Relaxed structures: CoNi3

Biaxial strain was applied to CoNi3 in the (0001) plane. Positive strain is tensile. Indices refer to the conventional cell of the ordered crystal (R-3m). On the cubic axes of the simpler crystal in which Co and Ni aren't told apart, (0001) is of the type {111}. The atoms and the rest of the lattice relaxed, so that the only stress is the imposed one.

CoNi3 (R-3m), spin-polarized, relaxed in LDA (VASP):
{"group": "R-3m", "cell": {"a": 2.418, "c": 23.773}, "sites": [["Co", "3a", 0, 0, 0], ["Ni", "3b", 0, 0, 0.5], ["Ni", "6c", 0, 0, 0.2506]]}

CoNi3 (R-3m), -1.5% biaxial strain in the (0001) plane, spin-polarized, relaxed in PBEsol (Quantum ESPRESSO):
{"group": "R-3m", "cell": {"a": 2.408, "c": 24.263}, "sites": [["Co", "3a", 0, 0, 0], ["Ni", "3b", 0, 0, 0.5], ["Ni", "6c", 0, 0, 0.2506]]}

CoNi3 (R-3m), -1.5% biaxial strain in the (0001) plane, spin-polarized, relaxed in LDA (VASP):
{"group": "R-3m", "cell": {"a": 2.381, "c": 23.98}, "sites": [["Co", "3a", 0, 0, 0], ["Ni", "3b", 0, 0, 0.5], ["Ni", "6c", 0, 0, 0.2506]]}

CoNi3 (R-3m), +1.5% biaxial strain in the (0001) plane, spin-polarized, relaxed in PBEsol (Quantum ESPRESSO):
{"group": "R-3m", "cell": {"a": 2.482, "c": 23.868}, "sites": [["Co", "3a", 0, 0, 0], ["Ni", "3b", 0, 0, 0.5], ["Ni", "6c", 0, 0, 0.2506]]}

CoNi3 (R-3m), +1.5% biaxial strain in the (0001) plane, spin-polarized, relaxed in LDA (VASP):
{"group": "R-3m", "cell": {"a": 2.454, "c": 23.569}, "sites": [["Co", "3a", 0, 0, 0], ["Ni", "3b", 0, 0, 0.5], ["Ni", "6c", 0, 0, 0.2506]]}

CoNi3 (R-3m), +3% biaxial strain in the (0001) plane, spin-polarized, relaxed in PBEsol (Quantum ESPRESSO):
{"group": "R-3m", "cell": {"a": 2.518, "c": 23.67}, "sites": [["Co", "3a", 0, 0, 0], ["Ni", "3b", 0, 0, 0.5], ["Ni", "6c", 0, 0, 0.2506]]}

CoNi3 (R-3m), +3% biaxial strain in the (0001) plane, spin-polarized, relaxed in LDA (VASP):
{"group": "R-3m", "cell": {"a": 2.49, "c": 23.36}, "sites": [["Co", "3a", 0, 0, 0], ["Ni", "3b", 0, 0, 0.5], ["Ni", "6c", 0, 0, 0.2506]]}

CoNi3 (R-3m), +3% biaxial strain in the (0001) plane, other dimensions held, spin-polarized, relaxed in PBEsol (Quantum ESPRESSO):
{"group": "R-3m", "cell": {"a": 2.518, "c": 24.064}, "sites": [["Co", "3a", 0, 0, 0], ["Ni", "3b", 0, 0, 0.5], ["Ni", "6c", 0, 0, 0.2506]]}

CoNi3 (R-3m), +3% biaxial strain in the (0001) plane, other dimensions held, spin-polarized, relaxed in LDA (VASP):
{"group": "R-3m", "cell": {"a": 2.49, "c": 23.776}, "sites": [["Co", "3a", 0, 0, 0], ["Ni", "3b", 0, 0, 0.5], ["Ni", "6c", 0, 0, 0.2507]]}
